Relaxed structures: Pd2Au3In3

In Pd2Au3In3, one Au atom in 9 was replaced by Ni, Ag or Cd. All runs used one cell of 24 atoms, in which the atoms and the lattice relaxed.

Pd2Au3In3 (P31m), relaxed in r2SCAN (our DFT code):
{"group": "P31m", "cell": {"a": 7.197, "c": 3.294}, "sites": [["Au", "3c", 0, 0.2258, 0.0037], ["In", "3c", 0, 0.604, 0.4983], ["Pd", "2b", "1/3", "2/3", 0.997]]}

Pd2Au3In3 (P31m), relaxed in PBEsol (our DFT code):
{"group": "P31m", "cell": {"a": 7.15, "c": 3.259}, "sites": [["Au", "3c", 0, 0.2262, 0.0024], ["In", "3c", 0, 0.6046, 0.4989], ["Pd", "2b", "1/3", "2/3", 0.998]]}

Pd2Au3In3 (P31m), relaxed in vdW-DF2 (VASP):
{"group": "P31m", "cell": {"a": 7.495, "c": 3.637}, "sites": [["Au", "3c", 0, 0.2259, 0.0085], ["In", "3c", 0, 0.6018, 0.4963], ["Pd", "2b", "1/3", "2/3", 0.9928]]}

Pd2Au3In3 (P31m), relaxed in HSE06 (our DFT code):
{"group": "P31m", "cell": {"a": 7.227, "c": 3.264}, "sites": [["Au", "3c", 0, 0.2258, 0.0035], ["In", "3c", 0, 0.6026, 0.4984], ["Pd", "2b", "1/3", "2/3", 0.9971]]}

Ni substituting for Au in Pd2Au3In3 (P31m), 1 in 9, relaxed in r2SCAN (our DFT code):
24
Lattice="3.5814 6.2195 3.2493 7.1796 0 -3.2676 -3.5814 6.2195 -3.2493" pbc="T T T"
In 5.056 3.665 -4.922
In 0.6 6.22 -4.91
In 5.056 8.774 -4.922
Au 5.237 6.22 -3.625
Au 2.774 4.815 -3.538
Au 2.774 7.625 -3.538
Au 6.334 1.417 -3.266
Au -1.953 6.22 -3.343
Au 6.334 11.022 -3.266
Pd 3.584 2.139 -3.204
Pd 0.071 4.11 -3.24
Pd 0.071 8.33 -3.24
Pd 3.584 10.3 -3.204
In 1.466 2.455 -1.598
In 4.897 4.135 -1.591
In 1.011 6.22 -1.633
In 7.654 6.22 -1.561
In 4.897 8.304 -1.591
In 1.466 9.984 -1.598
Pd 0.014 4.18 -0.035
Pd 0.014 8.259 -0.035
Au 2.839 4.867 0.225
Au 2.839 7.572 0.225
Ni 5.219 6.22 0.318

Ni substituting for Au in Pd2Au3In3 (P31m), 1 in 9, relaxed in PBEsol (our DFT code):
24
Lattice="3.5564 6.1726 3.2269 7.1244 0 -3.2395 -3.5564 6.1726 -3.2269" pbc="T T T"
In 5.014 3.642 -4.889
In 0.592 6.173 -4.881
In 5.014 8.703 -4.889
Au 5.192 6.173 -3.592
Au 2.75 4.777 -3.522
Au 2.75 7.568 -3.522
Au -1.935 6.173 -3.308
Au 6.291 1.407 -3.233
Pd 3.557 2.122 -3.189
Pd 0.066 4.081 -3.224
Pd 0.066 8.264 -3.224
Pd 3.557 10.223 -3.189
Au 6.291 10.938 -3.233
In 1.46 2.455 -1.588
In 4.852 4.104 -1.577
In 1.012 6.173 -1.624
In 7.623 6.173 -1.55
In 4.852 8.241 -1.577
In 1.46 9.89 -1.588
Pd 0.004 4.151 -0.032
Pd 0.004 8.194 -0.032
Au 2.811 4.826 0.249
Au 2.811 7.519 0.249
Ni 5.181 6.173 0.336

Ni substituting for Au in Pd2Au3In3 (P31m), 1 in 9, relaxed in HSE06 (our DFT code):
24
Lattice="3.5959 6.2332 3.232 7.2047 0 -3.2459 -3.5959 6.2332 -3.232" pbc="T T T"
In 5.076 3.679 -4.887
In 0.586 6.233 -4.884
In 5.076 8.788 -4.887
Au 5.248 6.233 -3.567
Au 2.78 4.826 -3.498
Au 2.78 7.64 -3.498
Au -1.962 6.233 -3.309
Au 6.364 1.416 -3.24
Pd 3.605 2.138 -3.196
Pd 0.059 4.121 -3.226
Pd 0.059 8.346 -3.226
Pd 3.605 10.328 -3.196
Au 6.364 11.05 -3.24
In 1.473 2.462 -1.602
In 4.931 4.105 -1.579
In 0.976 6.233 -1.624
In 7.706 6.233 -1.561
In 4.931 8.361 -1.579
In 1.473 10.004 -1.602
Pd 0.012 4.18 -0.028
Pd 0.012 8.286 -0.028
Au 2.844 4.875 0.213
Au 2.844 7.591 0.213
Ni 5.237 6.233 0.296

Ag substituting for Au in Pd2Au3In3 (P31m), 1 in 9, relaxed in r2SCAN (our DFT code):
24
Lattice="3.6045 6.2555 3.2773 7.2071 0 -3.2753 -3.6045 6.2555 -3.2773" pbc="T T T"
In 4.987 3.881 -4.913
In 0.812 6.256 -4.926
In 4.987 8.63 -4.913
Au -1.994 6.256 -3.481
Au 6.394 1.418 -3.355
Au 6.394 11.093 -3.355
Pd -0.024 4.213 -3.257
Pd 7.188 4.16 -3.254
Pd -0.024 8.298 -3.257
Pd 7.188 8.351 -3.254
Au 2.792 4.851 -3.236
Au 2.792 7.66 -3.236
Au 5.233 6.256 -3.104
In 1.449 2.551 -1.649
In 5.035 3.709 -1.61
In 0.743 6.256 -1.598
In 7.965 6.256 -1.648
In 5.035 8.802 -1.61
In 1.449 9.96 -1.649
Pd 7.221 4.168 -0.015
Au 2.803 4.827 0.008
Ag 5.242 6.256 -0.004
Au 2.803 7.684 0.008
Pd 7.221 8.343 -0.015

Ag substituting for Au in Pd2Au3In3 (P31m), 1 in 9, relaxed in PBEsol (our DFT code):
24
Lattice="3.5786 6.2101 3.2453 7.1564 0 -3.2444 -3.5786 6.2101 -3.2453" pbc="T T T"
In 4.926 3.88 -4.867
In 0.873 6.21 -4.874
In 4.926 8.54 -4.867
Au 6.349 1.407 -3.389
Au -1.971 6.21 -3.443
Au 6.349 11.013 -3.389
Pd 3.603 2.069 -3.252
Pd 3.603 10.352 -3.252
Pd 7.136 4.118 -3.232
Pd -0.026 4.181 -3.238
Pd -0.026 8.239 -3.238
Pd 7.136 8.302 -3.232
Au 2.773 4.812 -3.12
Au 5.198 6.21 -3.058
Au 2.773 7.609 -3.12
In 1.437 2.519 -1.645
In 5.023 3.669 -1.589
In 0.691 6.21 -1.584
In 7.883 6.21 -1.644
In 5.023 8.751 -1.589
In 1.437 9.901 -1.645
Au 2.774 4.791 -0.002
Ag 5.21 6.21 -0.003
Au 2.774 7.629 -0.002

Ag substituting for Au in Pd2Au3In3 (P31m), 1 in 9, relaxed in vdW-DF2 (VASP):
24
Lattice="3.7468 6.5278 3.583 7.5273 0 -3.62 -3.7468 6.5278 -3.583" pbc="T T T"
In 5.236 4.041 -5.4
In 0.723 6.528 -5.396
In 5.236 9.015 -5.4
Au -2.084 6.528 -3.872
Au 6.662 1.473 -3.611
Pd 7.528 4.34 -3.615
Au 2.922 5.07 -3.636
Au 2.922 7.986 -3.636
Pd 7.528 8.715 -3.615
Au 6.662 11.583 -3.611
Pd -0.011 4.393 -3.505
Pd -0.011 8.662 -3.505
Au 5.477 6.528 -3.398
In 1.535 2.661 -1.801
In 5.262 3.809 -1.808
In 8.334 6.528 -1.833
In 5.262 9.247 -1.808
In 1.535 10.394 -1.801
In 0.83 6.528 -1.744
Pd 7.502 4.353 -0.067
Ag 5.457 6.528 -0.123
Pd 7.502 8.703 -0.067
Au 2.948 5.038 0.006
Au 2.948 8.017 0.006

Ag substituting for Au in Pd2Au3In3 (P31m), 1 in 9, relaxed in HSE06 (our DFT code):
24
Lattice="3.6138 6.2736 3.2613 7.226 0 -3.2595 -3.6138 6.2736 -3.2613" pbc="T T T"
In 5.004 3.863 -4.889
In 0.826 6.274 -4.894
In 5.004 8.684 -4.889
Au 6.414 1.421 -3.355
Au -1.993 6.274 -3.422
Au 6.414 11.126 -3.355
Pd -0.021 4.215 -3.252
Pd -0.021 8.332 -3.252
Pd 7.205 4.175 -3.243
Au 2.803 4.864 -3.189
Au 2.803 7.684 -3.189
Pd 7.205 8.372 -3.243
Au 5.244 6.274 -3.117
In 1.451 2.555 -1.641
In 5.065 3.709 -1.606
In 0.709 6.274 -1.603
In 7.971 6.274 -1.641
In 5.065 8.838 -1.606
In 1.451 9.992 -1.641
Pd 7.24 4.186 -0.005
Au 2.801 4.843 -0.001
Ag 5.252 6.274 -0.007
Au 2.801 7.705 -0.001
Pd 7.24 8.362 -0.005

Cd substituting for Au in Pd2Au3In3 (P31m), 1 in 9, relaxed in r2SCAN (our DFT code):
24
Lattice="3.589 6.2721 3.3136 7.1818 0 -3.3176 -3.589 6.2721 -3.3136" pbc="T T T"
In 4.958 3.859 -4.96
In 0.877 6.272 -4.95
In 4.958 8.686 -4.96
Au -1.987 6.272 -3.496
Au 6.376 1.425 -3.407
Au 6.376 11.119 -3.407
Pd -0.034 4.237 -3.282
Pd 7.148 4.181 -3.281
Pd -0.034 8.308 -3.282
Pd 7.148 8.363 -3.281
Au 2.8 4.851 -3.206
Au 5.212 6.272 -3.205
Au 2.8 7.693 -3.206
In 5.039 3.583 -1.662
In 8.005 6.272 -1.708
In 5.039 8.961 -1.662
In 1.451 2.615 -1.645
In 0.682 6.272 -1.611
In 1.451 9.929 -1.645
Pd 7.15 4.247 -0.04
Au 2.802 4.828 -0.035
Cd 5.197 6.272 -0.041
Au 2.802 7.716 -0.035
Pd 7.15 8.298 -0.04

Cd substituting for Au in Pd2Au3In3 (P31m), 1 in 9, relaxed in PBEsol (our DFT code):
24
Lattice="3.565 6.2263 3.279 7.136 0 -3.2853 -3.565 6.2263 -3.279" pbc="T T T"
In 4.907 3.855 -4.918
In 0.925 6.226 -4.906
In 4.907 8.597 -4.918
Au 6.334 1.416 -3.432
Au -1.968 6.226 -3.442
Au 6.334 11.037 -3.432
Pd 7.097 4.143 -3.263
Pd -0.031 4.209 -3.265
Pd -0.031 8.244 -3.265
Pd 7.097 8.309 -3.263
Au 2.785 4.814 -3.121
Au 5.182 6.226 -3.147
Au 2.785 7.639 -3.121
In 7.917 6.226 -1.701
In 1.441 2.587 -1.64
In 5.019 3.564 -1.639
In 0.668 6.226 -1.598
In 5.019 8.889 -1.639
In 1.441 9.866 -1.64
Pd 7.118 4.21 -0.033
Au 2.773 4.788 -0.018
Cd 5.167 6.226 -0.02
Au 2.773 7.665 -0.018
Pd 7.118 8.243 -0.033

Cd substituting for Au in Pd2Au3In3 (P31m), 1 in 9, relaxed in vdW-DF2 (VASP):
24
Lattice="3.6312 6.5498 3.5679 7.5641 0 -3.8949 -3.6312 6.5498 -3.5679" pbc="T T T"
In 5.341 4.032 -5.662
In 5.341 9.068 -5.662
In 0.966 6.55 -5.461
Au -1.955 6.55 -4.014
Au 5.501 6.55 -3.856
Au 6.735 1.463 -3.792
Pd 7.543 4.364 -3.841
Pd 7.543 8.736 -3.841
Au 6.735 11.637 -3.792
Pd 0.065 4.407 -3.631
Pd 0.065 8.692 -3.631
Au 3.006 5.06 -3.538
Au 3.006 8.04 -3.538
In 8.424 6.55 -2.105
In 5.304 3.639 -2.049
In 5.304 9.46 -2.049
In 1.543 2.716 -1.877
In 1.543 10.383 -1.877
In 0.749 6.55 -1.775
Cd 5.379 6.55 -0.456
Pd 7.414 4.457 -0.343
Pd 7.414 8.642 -0.343
Au 2.911 5.051 -0.023
Au 2.911 8.049 -0.023

Cd substituting for Au in Pd2Au3In3 (P31m), 1 in 9, relaxed in HSE06 (our DFT code):
24
Lattice="3.6004 6.292 3.2964 7.2025 0 -3.2981 -3.6004 6.292 -3.2964" pbc="T T T"
In 4.972 3.851 -4.936
In 0.901 6.292 -4.923
In 4.972 8.733 -4.936
Au 6.397 1.427 -3.423
Au -1.989 6.292 -3.442
Au 6.397 11.157 -3.423
Pd -0.032 4.247 -3.282
Pd 7.164 4.192 -3.275
Pd -0.032 8.337 -3.282
Pd 7.164 8.392 -3.275
Au 2.813 4.866 -3.151
Au 5.226 6.292 -3.194
Au 2.813 7.718 -3.151
In 5.073 3.585 -1.651
In 7.992 6.292 -1.702
In 5.073 8.999 -1.651
In 1.459 2.631 -1.641
In 0.658 6.292 -1.612
In 1.459 9.953 -1.641
Pd 7.175 4.262 -0.028
Au 2.799 4.844 -0.021
Cd 5.21 6.292 -0.024
Au 2.799 7.74 -0.021
Pd 7.175 8.322 -0.028
